Relaxed structures: Sc2GaAlN4

In Sc2GaAlN4, a fraction x of the Ga atoms was replaced by B. Every composition used one cell of 24 atoms with 3 of these sites, and the atoms and the lattice relaxed.

Sc2BAlN4 (P3m1), relaxed in PBEsol (VASP):
{"group": "P3m1", "cell": {"a": 3.193, "c": 10.165}, "sites": [["Al", "1c", "2/3", "1/3", 0.4712], ["B", "1a", 0, 0, 0.2777], ["N", "1a", 0, 0, 0.4237], ["N", "1a", 0, 0, 0.9417], ["N", "1c", "2/3", "1/3", 0.232], ["N", "1c", "2/3", "1/3", 0.6564], ["Sc", "1a", 0, 0, 0.7348], ["Sc", "1c", "2/3", "1/3", 0.0225]]}
